Relaxed structures: Mg4CuGa

One point defect at a time was put into Mg4CuGa: Ga-on-Mg antisite (12-fold site); Cu-on-Ga antisite; Mg interstitial. The perfect cell has 24 atoms. Its lattice was held, and the atoms relaxed.

Mg4CuGa (C2/c), relaxed in PBEsol:
{"group": "C2/c", "cell": {"a": 7.92, "b": 12.196, "c": 5.089, "beta": 110.45}, "sites": [["Cu", "4e", 0, 0.0022, 0.75], ["Ga", "4e", 0, 0.3748, 0.25], ["Mg", "8f", 0.1148, 0.1784, 0.5648], ["Mg", "8f", 0.2039, 0.4217, 0.8427]]}

A neutral Ga-on-Mg antisite (12-fold site) in Mg4CuGa (C2/c), 24-atom cell, relaxed in r2SCAN:
24
Lattice="-7.9568 0 -0.0005 2.1652 -6.12 4.7606 2.1652 6.12 4.7606" pbc="T T T"
Mg -5.912 -0.854 0.749
Cu -0.481 0.021 1.177
Mg -3.003 -1.036 1.644
Mg -1.704 2.171 2.116
Mg -0.075 -2.184 2.699
Mg 1.14 0.966 3.153
Ga -5.341 -1.534 3.576
Cu -1.342 -0.038 3.564
Ga -1.452 4.491 3.669
Mg -3.895 0.931 3.985
Mg -2.591 -2.158 4.485
Mg 1.295 3.918 4.455
Ga -0.954 2.038 5.011
Mg -5.019 -3.93 5.059
Mg 0.278 -0.99 5.55
Cu -2.232 0.072 5.938
Ga -2.253 -4.554 5.955
Ga 1.73 1.549 5.966
Mg -4.767 -0.946 6.373
Mg -3.387 2.269 6.746
Mg -1.959 -2.169 7.474
Mg -0.648 1.046 7.84
Cu -3.189 0.002 8.305
Mg 2.244 0.918 8.76

A neutral Ga-on-Mg antisite (12-fold site) in Mg4CuGa (C2/c), 24-atom cell, relaxed in PBEsol:
24
Lattice="-7.9203 0 -0.0228 2.1686 -6.0979 4.7747 2.1686 6.0979 4.7747" pbc="T T T"
Mg -5.883 -0.877 0.715
Cu -0.477 0.017 1.18
Ga -4.394 1.531 1.186
Mg -2.983 -1.057 1.654
Mg -1.687 2.17 2.116
Mg -0.073 -2.181 2.699
Mg 1.146 0.98 3.142
Ga -5.308 -1.503 3.569
Cu -1.327 -0.03 3.569
Ga -1.425 4.499 3.66
Mg -3.862 0.953 4.003
Mg -2.566 -2.16 4.485
Mg 1.309 3.902 4.468
Mg -4.986 -3.911 5.049
Ga -0.936 2.043 5.021
Mg 0.29 -0.996 5.539
Cu -2.208 0.063 5.943
Ga 1.734 1.528 5.978
Mg -4.734 -0.955 6.389
Mg -3.355 2.264 6.755
Mg -1.929 -2.168 7.475
Mg -0.621 1.05 7.839
Cu -3.15 0.005 8.31
Mg 2.259 0.935 8.798

A neutral Cu-on-Ga antisite in Mg4CuGa (C2/c), 24-atom cell, relaxed in r2SCAN:
24
Lattice="-7.9568 0 -0.0005 2.1652 -6.12 4.7606 2.1652 6.12 4.7606" pbc="T T T"
Mg -5.878 -0.911 0.759
Cu -0.453 0.046 1.19
Mg -2.986 -0.911 1.621
Mg -1.765 2.171 2.039
Mg -0.087 -2.166 2.685
Mg 1.193 0.971 3.132
Ga -5.325 -1.569 3.559
Cu -1.347 -0.032 3.57
Ga -1.373 4.551 3.581
Mg 0.065 -5.149 4.009
Mg -3.877 0.949 3.954
Mg -2.544 -2.249 4.47
Mg 1.346 3.954 4.456
Mg -4.933 -3.949 5.101
Mg -1.005 2.166 5.08
Mg 0.253 -0.926 5.541
Cu -2.267 -4.569 5.95
Cu -2.267 0.024 5.95
Ga 1.712 1.571 5.951
Mg -4.786 -0.926 6.359
Mg -3.528 2.166 6.821
Mg -1.989 -2.249 7.43
Mg -0.656 0.949 7.947
Cu -3.186 -0.032 8.33

A neutral Cu-on-Ga antisite in Mg4CuGa (C2/c), 24-atom cell, relaxed in PBEsol:
24
Lattice="-7.9203 0 -0.0228 2.1686 -6.0979 4.7747 2.1686 6.0979 4.7747" pbc="T T T"
Mg -5.843 -0.913 0.726
Cu -0.448 0.041 1.191
Mg -2.973 -0.913 1.633
Mg -1.748 2.164 2.041
Mg -0.081 -2.159 2.681
Mg 1.202 0.985 3.119
Ga -5.292 -1.551 3.555
Cu -1.329 -0.028 3.575
Ga -1.355 4.547 3.578
Mg 0.071 -5.113 4.037
Mg -3.85 0.956 3.964
Mg -2.512 -2.249 4.475
Mg 1.353 3.939 4.475
Mg -4.899 -3.933 5.092
Mg -0.991 2.164 5.083
Mg 0.272 -0.94 5.531
Cu -2.239 -4.564 5.954
Cu -2.239 0.017 5.954
Ga 1.721 1.547 5.965
Mg -4.751 -0.94 6.377
Mg -3.488 2.164 6.825
Mg -1.967 -2.249 7.433
Mg -0.628 0.956 7.944
Cu -3.15 -0.028 8.333

A neutral Mg interstitial in Mg4CuGa (C2/c), 24-atom cell, relaxed in r2SCAN (doubtful: the result may have an error that comes from the set-up or the analysis):
25
Lattice="-7.9568 0 -0.0005 2.1652 -6.12 4.7606 2.1652 6.12 4.7606" pbc="T T T"
Mg -5.859 -0.764 0.86
Cu -0.364 0.071 1.48
Mg -2.906 -0.587 1.678
Mg -1.788 2.26 2.234
Ga -4.353 -2.472 2.733
Mg -0.932 -2.519 2.821
Mg 1.126 1.763 2.928
Mg 1.492 -1.085 3.708
Cu -1.275 0.022 3.795
Ga -1.496 4.653 3.764
Mg -4.013 0.851 4.033
Mg -0.05 -5.145 4.137
Mg 1.233 4.091 4.719
Mg -5.371 -3.757 4.934
Mg -2.883 -1.991 4.856
Mg -1.308 2.322 5.234
Ga 1.338 1.352 5.736
Mg -0.193 -1.026 5.948
Ga -2.234 -4.382 6.002
Cu -2.532 0.142 6.167
Mg 2.858 -0.999 6.63
Mg -4.163 2.133 6.716
Mg -2.129 -2.204 7.788
Mg -0.851 1.135 8.05
Cu -3.339 0.04 8.487

A neutral Mg interstitial in Mg4CuGa (C2/c), 24-atom cell, relaxed in PBEsol (doubtful: the result may have an error that comes from the set-up or the analysis):
25
Lattice="-7.9203 0 -0.0228 2.1686 -6.0979 4.7747 2.1686 6.0979 4.7747" pbc="T T T"
Mg -5.839 -0.786 0.833
Cu -0.358 0.079 1.475
Mg -2.887 -0.574 1.685
Mg -1.783 2.249 2.246
Ga -4.314 -2.475 2.721
Mg -0.913 -2.505 2.806
Mg 1.121 1.761 2.938
Mg 1.499 -1.068 3.706
Cu -1.253 0.022 3.8
Ga -1.484 4.652 3.773
Mg -3.984 0.858 4.044
Mg -0.04 -5.103 4.161
Mg 1.235 4.079 4.728
Mg -2.846 -1.989 4.849
Mg -5.331 -3.73 4.94
Mg -1.286 2.308 5.234
Ga 1.351 1.338 5.74
Mg -0.165 -1.044 5.949
Ga -2.227 -4.38 6.01
Cu -2.497 0.134 6.17
Mg 2.873 -0.994 6.656
Mg -4.126 2.117 6.723
Mg -2.109 -2.193 7.787
Mg -0.821 1.12 8.05
Cu -3.303 0.053 8.496
